Relaxed structures: Nb4BSi

In Nb4BSi, one Nb atom in 16 was replaced by V or W. All runs used one cell of 24 atoms, in which the atoms and the lattice relaxed.

Nb4BSi (P4/mcc), relaxed in r2SCAN+SOC (doubtful: the cell's symmetry or starting geometry may have kept it from a lower structure):
{"group": "P4/mcc", "cell": {"a": 5.991, "c": 5.014}, "sites": [["B", "2c", 0.5, 0.5, 0.25], ["Nb", "8m", 0.181, 0.3516, 0], ["Si", "2a", 0, 0, 0.25]]}

Nb4BSi (P4/mcc), relaxed in HSE06 (doubtful: the cell's symmetry or starting geometry may have kept it from a lower structure):
{"group": "P4/mcc", "cell": {"a": 5.97, "c": 4.991}, "sites": [["B", "2c", 0.5, 0.5, 0.25], ["Nb", "8m", 0.1816, 0.3517, 0], ["Si", "2a", 0, 0, 0.25]]}

Nb4BSi (P4/mcc), relaxed in HISS (doubtful: the cell's symmetry or starting geometry may have kept it from a lower structure):
{"group": "P4/mcc", "cell": {"a": 5.962, "c": 4.976}, "sites": [["B", "2c", 0.5, 0.5, 0.25], ["Nb", "8m", 0.1814, 0.3514, 0], ["Si", "2a", 0, 0, 0.25]]}

V substituting for Nb in Nb4BSi (P4/mcc), 1 in 16, relaxed in r2SCAN (doubtful: the cells may differ in a second way, such as a distortion that only some of them made, so their differences needn't come from the stated change):
24
Lattice="5.9712 -0.0095 4.9834 -0.0095 5.9704 4.9834 -5.9712 0.0095 4.9834" pbc="T T T"
Si 0.018 0.035 1.247
Si -0.003 0 3.714
Nb -2.09 1.04 4.983
Nb 3.888 1.044 4.983
Nb 1.045 2.082 4.983
Nb -1.053 3.9 4.983
B -3.03 2.97 5.998
B 2.986 2.985 6.061
Si -0.003 0 6.253
Nb -3.859 1.128 7.452
Nb 2.112 1.118 7.498
Nb -1.115 2.123 7.474
Nb 4.856 2.113 7.476
Nb 1.097 3.847 7.486
Nb -4.875 3.856 7.464
Nb -2.126 4.86 7.47
Nb 3.845 4.851 7.48
Si 0.018 0.035 8.72
B -2.985 2.994 8.889
B 2.942 2.961 8.952
V 1.083 2.062 9.967
Nb -1.013 3.855 9.967
Nb -3.892 4.928 9.967
Nb 2.06 4.918 9.967

V substituting for Nb in Nb4BSi (P4/mcc), 1 in 16, relaxed in PBEsol (doubtful: the cells may differ in a second way, such as a distortion that only some of them made, so their differences needn't come from the stated change):
24
Lattice="5.9243 -0.0107 4.9614 -0.0107 5.9233 4.9614 -5.9243 0.0107 4.9614" pbc="T T T"
Si 0.018 0.036 1.241
Si -0.004 0 3.698
Nb -2.078 1.03 4.961
Nb 3.853 1.039 4.961
Nb 1.039 2.069 4.961
Nb -1.045 3.865 4.961
B -3.006 2.947 5.979
B 2.961 2.961 6.058
Si -0.004 0 6.225
Nb -3.825 1.118 7.42
Nb -1.107 2.11 7.439
Nb 4.817 2.1 7.445
Nb -4.837 3.823 7.429
Nb -2.114 4.822 7.435
Nb 3.81 4.811 7.449
Nb 2.1 1.108 7.464
Nb 1.087 3.813 7.455
Si 0.018 0.036 8.682
B -2.963 2.972 8.826
B 2.918 2.937 8.905
V 1.074 2.05 9.923
Nb -1.009 3.82 9.923
Nb -3.858 4.887 9.923
Nb 2.048 4.88 9.923

V substituting for Nb in Nb4BSi (P4/mcc), 1 in 16, relaxed in r2SCAN+SOC (doubtful: the cells may differ in a second way, such as a distortion that only some of them made, so their differences needn't come from the stated change):
24
Lattice="5.9715 -0.0094 4.9837 -0.0094 5.9707 4.9837 -5.9715 0.0094 4.9837" pbc="T T T"
Si 0.018 0.035 1.247
Si -0.003 0 3.714
Nb -2.09 1.04 4.984
Nb 3.889 1.044 4.984
Nb 1.045 2.081 4.984
Nb -1.053 3.9 4.984
B -3.03 2.97 5.998
B 2.986 2.985 6.061
Si -0.003 0 6.254
Nb -3.86 1.128 7.452
Nb 2.112 1.118 7.499
Nb -1.115 2.123 7.474
Nb 4.856 2.113 7.477
Nb 1.097 3.847 7.487
Nb -4.875 3.857 7.464
Nb -2.126 4.86 7.471
Nb 3.845 4.851 7.48
Si 0.018 0.035 8.72
B -2.986 2.994 8.89
B 2.942 2.961 8.953
V 1.083 2.061 9.967
Nb -1.013 3.855 9.967
Nb -3.892 4.929 9.967
Nb 2.06 4.919 9.967

V substituting for Nb in Nb4BSi (P4/mcc), 1 in 16, relaxed in HSE06 (doubtful: the cells may differ in a second way, such as a distortion that only some of them made, so their differences needn't come from the stated change):
24
Lattice="5.9486 -0.0077 4.9626 -0.0077 5.9496 4.9626 -5.9486 0.0077 4.9626" pbc="T T T"
Si 0.018 0.036 1.239
Si -0.004 0 3.702
Nb -2.091 1.045 4.963
Nb 3.869 1.051 4.963
Nb 1.054 2.078 4.963
Nb -1.054 3.883 4.963
B -3.013 2.963 5.995
B 2.975 2.973 6.075
Si -0.004 0 6.223
Nb -3.849 1.122 7.415
Nb -1.109 2.111 7.438
Nb 4.839 2.103 7.449
Nb -4.857 3.845 7.431
Nb -2.114 4.844 7.438
Nb 3.834 4.837 7.449
Nb 2.099 1.114 7.473
Nb 1.092 3.837 7.456
Si 0.018 0.036 8.687
B -2.974 2.981 8.813
B 2.936 2.955 8.893
V 1.09 2.061 9.925
Nb -1.016 3.834 9.925
Nb -3.872 4.893 9.925
Nb 2.056 4.894 9.925

W substituting for Nb in Nb4BSi (P4/mcc), 1 in 16, relaxed in r2SCAN (doubtful: the cells may differ in a second way, such as a distortion that only some of them made, so their differences needn't come from the stated change):
24
Lattice="5.9686 -0.0107 5.009 -0.0106 5.9722 5.009 -5.9686 0.0107 5.009" pbc="T T T"
Si 0.011 0.015 1.265
Si -0.005 0.004 3.732
Nb -2.082 1.045 5.009
Nb 3.898 1.046 5.009
Nb 1.044 2.081 5.009
Nb -1.058 3.904 5.009
B -3.014 2.976 6.064
B 2.985 2.987 6.081
Si -0.005 0.004 6.286
Nb -3.854 1.125 7.509
Nb 2.114 1.114 7.518
Nb -1.117 2.124 7.513
Nb 4.852 2.113 7.514
Nb -4.871 3.863 7.51
Nb 1.098 3.853 7.517
Nb -2.131 4.862 7.51
Nb 3.838 4.852 7.517
Si 0.011 0.015 8.754
B -2.983 2.997 8.946
B 2.954 2.965 8.964
W 1.073 2.055 10.018
Nb -1.021 3.878 10.018
Nb -3.895 4.931 10.018
Nb 2.051 4.911 10.018

W substituting for Nb in Nb4BSi (P4/mcc), 1 in 16, relaxed in PBEsol (doubtful: the cells may differ in a second way, such as a distortion that only some of them made, so their differences needn't come from the stated change):
24
Lattice="5.9229 -0.0109 4.9864 -0.0109 5.9267 4.9864 -5.9229 0.0109 4.9864" pbc="T T T"
Si 0.01 0.013 1.259
Si -0.005 0.004 3.717
Nb -2.07 1.04 4.986
Nb 3.863 1.041 4.986
Nb 1.038 2.069 4.986
Nb -1.051 3.87 4.986
B -2.989 2.954 6.055
B 2.961 2.964 6.074
Si -0.005 0.004 6.256
Nb -3.821 1.114 7.477
Nb 2.102 1.103 7.482
Nb -1.106 2.111 7.48
Nb 4.817 2.1 7.479
Nb -4.835 3.831 7.474
Nb 1.088 3.82 7.485
Nb -2.118 4.827 7.475
Nb 3.805 4.816 7.484
Si 0.01 0.013 8.714
B 2.934 2.943 8.904
B -2.962 2.975 8.885
W 1.066 2.043 9.973
Nb -1.019 3.846 9.973
Nb -3.861 4.892 9.973
Nb 2.04 4.872 9.973

W substituting for Nb in Nb4BSi (P4/mcc), 1 in 16, relaxed in r2SCAN+SOC (doubtful: the cells may differ in a second way, such as a distortion that only some of them made, so their differences needn't come from the stated change):
24
Lattice="5.969 -0.0107 5.0086 -0.0107 5.9723 5.0086 -5.969 0.0107 5.0086" pbc="T T T"
Si 0.011 0.015 1.265
Si -0.005 0.004 3.732
Nb -2.081 1.045 5.009
Nb 3.899 1.046 5.009
Nb 1.044 2.081 5.009
Nb -1.058 3.905 5.009
B -3.015 2.975 6.058
B 2.985 2.987 6.079
Si -0.005 0.004 6.286
Nb -3.854 1.125 7.508
Nb 2.115 1.114 7.517
Nb -1.117 2.124 7.513
Nb 4.852 2.114 7.513
Nb -4.871 3.863 7.509
Nb 1.098 3.852 7.517
Nb -2.131 4.862 7.509
Nb 3.838 4.852 7.516
Si 0.011 0.015 8.752
B -2.984 2.998 8.947
B 2.954 2.965 8.967
W 1.072 2.054 10.017
Nb -1.022 3.879 10.017
Nb -3.895 4.932 10.017
Nb 2.051 4.913 10.017

W substituting for Nb in Nb4BSi (P4/mcc), 1 in 16, relaxed in HSE06 (doubtful: the cells may differ in a second way, such as a distortion that only some of them made, so their differences needn't come from the stated change):
24
Lattice="5.9457 -0.009 4.991 -0.009 5.9496 4.991 -5.9457 0.009 4.991" pbc="T T T"
Si 0.01 0.013 1.259
Si -0.005 0.005 3.721
Nb -2.078 1.05 4.991
Nb 3.879 1.051 4.991
Nb 1.05 2.077 4.991
Nb -1.061 3.887 4.991
B -2.999 2.966 6.065
B 2.975 2.976 6.081
Si -0.005 0.005 6.261
Nb -3.841 1.12 7.482
Nb 2.105 1.111 7.492
Nb -1.112 2.113 7.485
Nb 4.833 2.104 7.488
Nb -4.85 3.849 7.484
Nb 1.095 3.84 7.489
Nb -2.12 4.844 7.484
Nb 3.825 4.835 7.489
Si 0.01 0.013 8.723
B -2.971 2.985 8.892
B 2.946 2.957 8.908
W 1.076 2.051 9.982
Nb -1.025 3.86 9.982
Nb -3.875 4.902 9.982
Nb 2.047 4.885 9.982

W substituting for Nb in Nb4BSi (P4/mcc), 1 in 16, relaxed in HISS (doubtful: the cells may differ in a second way, such as a distortion that only some of them made, so their differences needn't come from the stated change):
24
Lattice="5.939 -0.0084 4.973 -0.0084 5.9427 4.973 -5.939 0.0084 4.973" pbc="T T T"
Si 0.01 0.013 1.255
Si -0.005 0.005 3.707
Nb -2.073 1.048 4.973
Nb 3.878 1.048 4.973
Nb 1.049 2.071 4.973
Nb -1.058 3.885 4.973
B -2.995 2.962 6.035
B 2.972 2.972 6.053
Si -0.005 0.005 6.239
Nb -3.838 1.117 7.453
Nb 2.101 1.109 7.466
Nb -1.11 2.109 7.457
Nb 4.829 2.101 7.462
Nb -4.846 3.845 7.457
Nb 1.093 3.837 7.462
Nb -2.117 4.839 7.457
Nb 3.822 4.831 7.462
Si 0.01 0.013 8.691
B -2.967 2.98 8.866
B 2.944 2.954 8.884
W 1.073 2.047 9.946
Nb -1.022 3.859 9.946
Nb -3.874 4.895 9.946
Nb 2.042 4.881 9.946
